Relaxed structures: NiIrCl6

A uniaxial stress strained NiIrCl6 along [100]. Positive strain is tensile. Indices refer to the conventional cell of the ordered crystal (C2). The atoms and the rest of the lattice relaxed, so that the only stress is the imposed one.

NiIrCl6 (C2), -1.5% uniaxial strain along [100], spin-polarized, relaxed in PBE+D3(BJ) (GPAW):
{"group": "C2", "cell": {"a": 5.876, "b": 10.385, "c": 5.924, "beta": 108.7}, "sites": [["Cl", "4c", 0.2263, 0.9989, 0.2342], ["Cl", "4c", 0.2469, 0.6755, 0.232], ["Cl", "4c", 0.2484, 0.3256, 0.2335], ["Ir", "2a", 0, 0.8341, 0], ["Ni", "2a", 0, 0.1659, 0]]}

NiIrCl6 (C2), -3% uniaxial strain along [100], spin-polarized, relaxed in PBE+D3(BJ) (GPAW):
{"group": "C2", "cell": {"a": 5.787, "b": 10.437, "c": 5.916, "beta": 108.03}, "sites": [["Cl", "4c", 0.2259, 0.9987, 0.2338], ["Cl", "4c", 0.2442, 0.3255, 0.2347], ["Cl", "4c", 0.2442, 0.6758, 0.232], ["Ir", "2a", 0, 0.8347, 0], ["Ni", "2a", 0, 0.1652, 0]]}

NiIrCl6 (C2), -4.5% uniaxial strain along [100], spin-polarized, relaxed in PBE+D3(BJ) (GPAW):
{"group": "C2", "cell": {"a": 5.697, "b": 10.492, "c": 5.908, "beta": 107.28}, "sites": [["Cl", "4c", 0.225, 0.9985, 0.2334], ["Cl", "4c", 0.2396, 0.3254, 0.2359], ["Cl", "4c", 0.2409, 0.6761, 0.232], ["Ir", "2a", 0, 0.8354, 0], ["Ni", "2a", 0, 0.1646, 0]]}

NiIrCl6 (C2), -4.5% uniaxial strain along [100], other dimensions held, spin-polarized, relaxed in PBE+D3(BJ) (GPAW):
{"group": "C2", "cell": {"a": 5.697, "b": 10.337, "c": 5.897, "beta": 108.39}, "sites": [["Cl", "4c", 0.2314, 0.9992, 0.2367], ["Cl", "4c", 0.2447, 0.3265, 0.2379], ["Cl", "4c", 0.246, 0.6742, 0.2345], ["Ir", "2a", 0, 0.8349, 0], ["Ni", "2a", 0, 0.1652, 0]]}
